Relaxed structures: Ga2S3

In Ga2S3, one Ga atom in 12 (site 2 of 2) was replaced by Ge, Cd or Pb. All runs used one cell of 30 atoms, in which the atoms and the lattice relaxed.

Ga2S3 (Cc), relaxed in r2SCAN:
{"group": "Cc", "cell": {"a": 11.255, "b": 6.457, "c": 7.06, "beta": 121.07}, "sites": [["Ga", "4a", 0.1586, 0.4025, 0.4894], ["Ga", "4a", 0.4995, 0.4338, 0.4994], ["S", "4a", 0.0298, 0.4128, 0.1068], ["S", "4a", 0.2016, 0.0894, 0.6333], ["S", "4a", 0.3626, 0.4129, 0.1163]]}

Ga2S3 (Cc), relaxed in r2SCAN+rVV10:
{"group": "Cc", "cell": {"a": 11.125, "b": 6.399, "c": 7.025, "beta": 121.03}, "sites": [["Ga", "4a", 0.1585, 0.4027, 0.4904], ["Ga", "4a", 0.4998, 0.4324, 0.4994], ["S", "4a", 0.0266, 0.4158, 0.1071], ["S", "4a", 0.2048, 0.0862, 0.633], ["S", "4a", 0.3624, 0.4073, 0.1152]]}

Ge substituting for Ga (site 2 of 2) in Ga2S3 (Cc), 1 in 12, relaxed in r2SCAN:
30
Lattice="-3.6771 0.0547 6.0774 7.6543 0.0257 6.1335 5.6406 9.6525 0.1005" pbc="T T T"
Ga 0.007 2.634 3.023
Ga 5.643 5.793 3.038
Ga 3.752 2.82 3.104
Ga 3.845 9.269 3.155
S 0.027 0.588 3.833
S 3.61 0.596 3.778
S 1.811 3.859 3.816
S 3.792 7.023 3.782
S 7.496 6.955 3.8
S 5.568 3.773 3.916
Ga 3.809 0.666 6.07
Ga 1.956 3.68 6.139
Ga 9.488 3.872 6.112
Ga 7.644 6.866 6.116
Ga 3.829 7.091 6.1
Ga 7.702 0.454 6.186
S 7.552 9.099 6.7
S 7.615 2.697 6.836
S 1.927 5.919 6.796
S -0.023 2.711 6.855
S 5.67 5.891 6.859
S 3.724 2.667 6.986
S 9.437 5.904 6.963
S 3.784 9.09 7.027
S 11.322 9.166 6.961
Ge 7.589 9.199 9.135
Ga 5.797 6.056 9.168
S 5.775 3.833 9.868
S 3.95 0.653 9.966
S 7.554 7.131 10.005

Ge substituting for Ga (site 2 of 2) in Ga2S3 (Cc), 1 in 12, relaxed in PBEsol:
30
Lattice="-3.638 0.0506 6.027 7.5618 0.0249 6.0759 5.5776 9.556 0.0922" pbc="T T T"
Ga 0.005 2.61 3.003
Ga 5.58 5.733 3.014
Ga 3.704 2.784 3.071
Ga 3.821 9.169 3.119
S 3.507 0.563 3.734
S 3.703 6.927 3.734
S 7.408 6.943 3.749
S 0.089 0.557 3.8
S 1.786 3.88 3.762
S 5.535 3.709 3.893
Ga 3.763 0.654 6.022
Ga 3.784 7.011 6.046
Ga 7.619 0.457 6.123
Ga 1.932 3.647 6.08
Ga 9.372 3.832 6.059
Ga 7.552 6.803 6.066
S 7.412 9.035 6.649
S 1.855 5.881 6.727
S -0.028 2.625 6.775
S 7.472 2.693 6.763
S 5.601 5.771 6.781
S 3.713 2.659 6.936
S 9.363 5.866 6.912
S 11.196 9.019 6.867
S 3.782 9.015 6.971
Ga 5.73 5.986 9.089
Ge 7.499 9.112 9.07
S 5.649 3.763 9.771
S 3.915 0.702 9.853
S 7.503 7.03 9.929

Ge substituting for Ga (site 2 of 2) in Ga2S3 (Cc), 1 in 12, relaxed in r2SCAN+rVV10:
30
Lattice="-3.6415 0.0535 6.0573 7.5584 0.0285 6.1001 5.5782 9.5647 0.0944" pbc="T T T"
Ga -0.005 2.611 3.018
Ga 5.572 5.741 3.024
Ga 3.71 2.785 3.085
Ga 3.796 9.175 3.142
S 0.053 0.563 3.813
S 3.539 0.567 3.757
S 1.787 3.853 3.792
S 3.708 6.937 3.766
S 7.406 6.928 3.769
S 5.535 3.718 3.892
Ga 3.758 0.655 6.044
Ga 1.931 3.653 6.111
Ga 9.367 3.84 6.084
Ga 7.551 6.814 6.082
Ga 3.776 7.022 6.076
Ga 7.609 0.461 6.161
S 7.419 9.039 6.66
S -0.028 2.65 6.82
S 7.481 2.695 6.805
S 5.601 5.802 6.821
S 1.861 5.884 6.768
S 3.712 2.66 6.949
S 9.355 5.874 6.926
S 11.186 9.045 6.918
S 3.775 9.024 6.993
Ga 5.728 6.002 9.125
Ge 7.497 9.129 9.091
S 5.661 3.788 9.826
S 3.894 0.69 9.926
S 7.495 7.061 9.958

Cd substituting for Ga (site 2 of 2) in Ga2S3 (Cc), 1 in 12, spin-polarized, relaxed in r2SCAN:
30
Lattice="-3.6298 0.0297 5.9999 7.7061 0.0536 6.1471 5.6884 9.7772 0.1338" pbc="T T T"
Ga 0.054 2.622 3.057
Ga 3.825 2.832 3.109
Ga 5.682 5.901 3.078
Ga 3.89 9.417 3.143
S 0.091 0.523 3.769
S 3.679 0.666 3.762
S 1.866 3.884 3.768
S 7.578 7.03 3.791
S 3.845 7.155 3.785
S 5.611 3.862 3.923
Ga 3.809 0.722 6.027
Ga 2.033 3.791 6.081
Ga 9.54 3.965 6.15
Ga 7.709 7.085 6.107
Ga 3.912 7.222 6.1
Ga 7.743 0.552 6.151
S 7.648 9.261 6.734
S 0.063 2.801 6.774
S 2.018 6.03 6.765
S 5.767 6.011 6.814
S 3.78 2.752 6.942
S 7.689 2.785 6.89
S 9.532 6.072 6.907
S 3.881 9.267 6.967
S 11.424 9.381 6.965
Ga 5.88 5.97 9.138
Cd 7.764 9.095 9.244
S 5.79 3.75 9.847
S 4.032 0.726 9.889
S 7.703 6.779 10.039

Cd substituting for Ga (site 2 of 2) in Ga2S3 (Cc), 1 in 12, spin-polarized, relaxed in PBEsol:
30
Lattice="-3.5792 0.0304 5.9468 7.6118 0.0527 6.1006 5.6147 9.6698 0.1376" pbc="T T T"
Ga 0.057 2.593 3.043
Ga 3.79 2.78 3.083
Ga 5.611 5.836 3.066
Ga 3.843 9.307 3.123
S 0.134 0.491 3.744
S 3.592 0.617 3.733
S 1.857 3.889 3.715
S 7.484 7.016 3.747
S 3.745 7.051 3.753
S 5.594 3.787 3.899
Ga 3.764 0.712 5.997
Ga 2.019 3.761 6.028
Ga 7.65 0.56 6.104
Ga 9.425 3.928 6.115
Ga 7.609 7.02 6.067
Ga 3.863 7.148 6.061
S 0.072 2.714 6.696
S 5.694 5.888 6.74
S 1.943 5.993 6.705
S 7.497 9.191 6.707
S 7.545 2.786 6.834
S 9.463 6.045 6.85
S 3.783 2.75 6.896
S 3.874 9.196 6.922
S 11.281 9.226 6.902
Ga 5.809 5.9 9.065
Cd 7.676 8.983 9.196
S 3.974 0.768 9.786
S 5.677 3.686 9.768
S 7.656 6.673 9.961

Cd substituting for Ga (site 2 of 2) in Ga2S3 (Cc), 1 in 12, spin-polarized, relaxed in r2SCAN+rVV10:
30
Lattice="-3.5932 0.0264 5.9709 7.6135 0.0488 6.1084 5.6225 9.6889 0.1231" pbc="T T T"
Ga 0.047 2.595 3.046
Ga 3.792 2.784 3.082
Ga 5.611 5.844 3.062
Ga 3.838 9.317 3.112
S 0.11 0.495 3.747
S 3.6 0.63 3.74
S 1.854 3.867 3.732
S 7.49 7.003 3.754
S 3.756 7.066 3.758
S 5.586 3.8 3.893
Ga 3.758 0.712 6
Ga 2.014 3.764 6.041
Ga 7.65 0.556 6.108
Ga 9.424 3.931 6.117
Ga 7.616 7.03 6.068
Ga 3.856 7.158 6.066
S 0.063 2.738 6.723
S 1.953 5.992 6.727
S 7.515 9.199 6.699
S 7.558 2.777 6.847
S 5.693 5.922 6.761
S 3.775 2.748 6.896
S 9.444 6.036 6.873
S 3.864 9.207 6.916
S 11.287 9.254 6.9
Ga 5.806 5.906 9.08
Cd 7.669 8.996 9.197
S 3.974 0.747 9.82
S 5.686 3.699 9.794
S 7.637 6.688 9.986

Pb substituting for Ga (site 2 of 2) in Ga2S3 (Cc), 1 in 12, spin-polarized, relaxed in r2SCAN:
30
Lattice="-3.667 -0.0342 6.0591 7.7593 0.19 6.19 5.9061 9.9334 0.127" pbc="T T T"
Ga 5.745 6.019 3.041
Ga 0.113 2.665 3.073
Ga 3.915 2.95 3.092
Ga 4.198 9.629 3.215
S 3.91 0.735 3.696
S 0.169 0.59 3.812
S 1.921 3.927 3.801
S 7.614 7.16 3.775
S 3.963 7.358 3.799
S 5.624 4.035 3.979
Ga 3.928 0.743 5.977
Ga 2.098 3.808 6.112
Ga 7.852 7.193 6.062
Ga 4.026 7.299 6.134
Ga 9.649 4.125 6.188
Ga 7.867 0.708 6.267
S 7.895 9.439 6.553
S 0.117 2.824 6.826
S 2.134 6.058 6.786
S 7.802 2.937 6.946
S 5.917 6.163 6.892
S 3.791 2.707 6.996
S 11.752 9.661 7.049
S 9.536 6.16 7.076
S 4.075 9.297 7.056
Ga 5.944 6.145 9.209
Pb 8.309 9.128 9.195
S 5.903 3.925 9.924
S 4.199 0.984 10.055
S 7.439 7.093 10.526

Pb substituting for Ga (site 2 of 2) in Ga2S3 (Cc), 1 in 12, spin-polarized, relaxed in PBEsol:
30
Lattice="-3.6237 -0.0556 6.0002 7.6669 0.2331 6.129 5.8937 9.8502 0.1249" pbc="T T T"
Ga 0.136 2.638 3.049
Ga 5.685 5.976 3.012
Ga 3.916 2.889 3.058
Ga 4.218 9.567 3.196
S 3.911 0.675 3.632
S 1.93 3.937 3.72
S 7.512 7.195 3.709
S 0.237 0.559 3.778
S 3.893 7.299 3.757
S 5.605 3.999 3.969
Ga 3.891 0.731 5.906
Ga 2.107 3.79 6.032
Ga 7.761 7.212 5.993
Ga 9.554 4.108 6.122
Ga 4.012 7.236 6.088
Ga 7.779 0.767 6.183
S 7.811 9.432 6.537
S 0.156 2.736 6.729
S 2.091 6.032 6.703
S 5.894 6.079 6.83
S 3.815 2.712 6.915
S 7.671 2.991 6.867
S 9.5 6.183 6.966
S 4.134 9.245 6.982
S 11.695 9.571 6.976
Pb 8.386 8.932 9.131
Ga 5.881 6.111 9.154
S 5.795 3.88 9.812
S 4.127 1.06 9.918
S 7.292 7.045 10.581

Pb substituting for Ga (site 2 of 2) in Ga2S3 (Cc), 1 in 12, spin-polarized, relaxed in r2SCAN+rVV10:
30
Lattice="-3.622 -0.0531 6.0318 7.6502 0.196 6.1532 5.8501 9.8409 0.105" pbc="T T T"
Ga 5.66 5.959 3.018
Ga 0.112 2.643 3.059
Ga 3.89 2.88 3.065
Ga 4.167 9.535 3.189
S 3.88 0.672 3.659
S 7.501 7.148 3.728
S 0.21 0.566 3.783
S 1.916 3.908 3.76
S 3.868 7.272 3.769
S 5.598 3.972 3.946
Ga 3.878 0.721 5.934
Ga 7.74 7.158 6.011
Ga 2.083 3.77 6.067
Ga 3.967 7.223 6.099
Ga 7.754 0.724 6.225
Ga 9.513 4.097 6.154
S 7.762 9.391 6.523
S 2.068 6.01 6.743
S 0.123 2.746 6.771
S 5.843 6.067 6.838
S 3.798 2.699 6.935
S 7.649 2.944 6.902
S 9.431 6.138 7.038
S 4.09 9.233 6.981
S 11.62 9.531 6.991
Pb 8.294 8.952 9.121
Ga 5.858 6.081 9.152
S 5.78 3.871 9.87
S 4.116 1.001 9.988
S 7.338 6.997 10.507
